Relaxed structures: Rb2KTeH

In Rb2KTeH, a fraction x of the K atoms was replaced by Ag. Every composition used one cell of 10 atoms with 2 of these sites, and the atoms and the lattice relaxed.

Rb2KTeH (P4/mmm), relaxed in LDA (VASP):
{"group": "P4/mmm", "cell": {"a": 5.386, "c": 5.265}, "sites": [["H", "1b", 0, 0, 0.5], ["K", "1a", 0, 0, 0], ["Rb", "2e", 0, 0.5, 0.5], ["Te", "1c", 0.5, 0.5, 0]]}

Rb2KTeH (P4/mmm), relaxed in vdW-DF2 (VASP):
{"group": "P4/mmm", "cell": {"a": 5.655, "c": 5.521}, "sites": [["H", "1b", 0, 0, 0.5], ["K", "1a", 0, 0, 0], ["Rb", "2e", 0, 0.5, 0.5], ["Te", "1c", 0.5, 0.5, 0]]}

Rb2KTeH (P4/mmm), relaxed in r2SCAN+rVV10 (VASP):
{"group": "P4/mmm", "cell": {"a": 5.519, "c": 5.395}, "sites": [["H", "1b", 0, 0, 0.5], ["K", "1a", 0, 0, 0], ["Rb", "2e", 0, 0.5, 0.5], ["Te", "1c", 0.5, 0.5, 0]]}

Rb2KTeH (P4/mmm), relaxed in BLYP (SIESTA):
{"group": "P4/mmm", "cell": {"a": 5.735, "c": 5.588}, "sites": [["H", "1b", 0, 0, 0.5], ["K", "1a", 0, 0, 0], ["Rb", "2e", 0, 0.5, 0.5], ["Te", "1c", 0.5, 0.5, 0]]}

Rb4KAgTe2H2 (I4/mmm), unstable to distortion according to a learned potential, relaxed in PBEsol (our DFT code):
{"group": "I4/mmm", "cell": {"a": 7.908, "c": 9.708}, "sites": [["Ag", "2a", 0, 0, 0], ["H", "4e", 0, 0, 0.1799], ["K", "2b", 0, 0, 0.5], ["Rb", "8f", 0.25, 0.25, 0.25], ["Te", "4c", 0, 0.5, 0]]}

Rb4KAgTe2H2 (I4/mmm), unstable to distortion according to a learned potential, relaxed in LDA (VASP):
{"group": "I4/mmm", "cell": {"a": 7.722, "c": 9.564}, "sites": [["Ag", "2a", 0, 0, 0], ["H", "4e", 0, 0, 0.1815], ["K", "2b", 0, 0, 0.5], ["Rb", "8f", 0.25, 0.25, 0.25], ["Te", "4c", 0, 0.5, 0]]}

Rb4KAgTe2H2 (I4/mmm), unstable to distortion according to a learned potential, relaxed in vdW-DF2 (VASP):
{"group": "I4/mmm", "cell": {"a": 8.231, "c": 9.963}, "sites": [["Ag", "2a", 0, 0, 0], ["H", "4e", 0, 0, 0.1827], ["K", "2b", 0, 0, 0.5], ["Rb", "8f", 0.25, 0.25, 0.25], ["Te", "4c", 0, 0.5, 0]]}

Rb4KAgTe2H2 (I4/mmm), unstable to distortion according to a learned potential, relaxed in r2SCAN+rVV10 (VASP):
{"group": "I4/mmm", "cell": {"a": 7.958, "c": 9.724}, "sites": [["Ag", "2a", 0, 0, 0], ["H", "4e", 0, 0, 0.1813], ["K", "2b", 0, 0, 0.5], ["Rb", "8f", 0.25, 0.25, 0.25], ["Te", "4c", 0, 0.5, 0]]}

Rb4KAgTe2H2 (I4/mmm), unstable to distortion according to a learned potential, relaxed in BLYP (SIESTA):
{"group": "I4/mmm", "cell": {"a": 8.366, "c": 9.987}, "sites": [["Ag", "2a", 0, 0, 0], ["H", "4e", 0, 0, 0.1793], ["K", "2b", 0, 0, 0.5], ["Rb", "8f", 0.25, 0.25, 0.25], ["Te", "4c", 0, 0.5, 0]]}

Rb2AgTeH (P4/mmm), relaxed in r2SCAN (our DFT code):
{"group": "P4/mmm", "cell": {"a": 6.309, "c": 3.779}, "sites": [["Ag", "1a", 0, 0, 0], ["H", "1b", 0, 0, 0.5], ["Rb", "2e", 0, 0.5, 0.5], ["Te", "1c", 0.5, 0.5, 0]]}

Rb2AgTeH (P4/mmm), relaxed in PBEsol (our DFT code):
{"group": "P4/mmm", "cell": {"a": 6.237, "c": 3.704}, "sites": [["Ag", "1a", 0, 0, 0], ["H", "1b", 0, 0, 0.5], ["Rb", "2e", 0, 0.5, 0.5], ["Te", "1c", 0.5, 0.5, 0]]}

Rb2AgTeH (P4/mmm), relaxed in LDA (VASP):
{"group": "P4/mmm", "cell": {"a": 6.112, "c": 3.645}, "sites": [["Ag", "1a", 0, 0, 0], ["H", "1b", 0, 0, 0.5], ["Rb", "2e", 0, 0.5, 0.5], ["Te", "1c", 0.5, 0.5, 0]]}

Rb2AgTeH (P4/mmm), relaxed in vdW-DF2 (VASP):
{"group": "P4/mmm", "cell": {"a": 6.451, "c": 3.923}, "sites": [["Ag", "1a", 0, 0, 0], ["H", "1b", 0, 0, 0.5], ["Rb", "2e", 0, 0.5, 0.5], ["Te", "1c", 0.5, 0.5, 0]]}

Rb2AgTeH (P4/mmm), relaxed in r2SCAN+rVV10 (VASP):
{"group": "P4/mmm", "cell": {"a": 6.239, "c": 3.757}, "sites": [["Ag", "1a", 0, 0, 0], ["H", "1b", 0, 0, 0.5], ["Rb", "2e", 0, 0.5, 0.5], ["Te", "1c", 0.5, 0.5, 0]]}

Rb2AgTeH (P4/mmm), relaxed in BLYP (SIESTA):
{"group": "P4/mmm", "cell": {"a": 6.543, "c": 3.897}, "sites": [["Ag", "1a", 0, 0, 0], ["H", "1b", 0, 0, 0.5], ["Rb", "2e", 0, 0.5, 0.5], ["Te", "1c", 0.5, 0.5, 0]]}
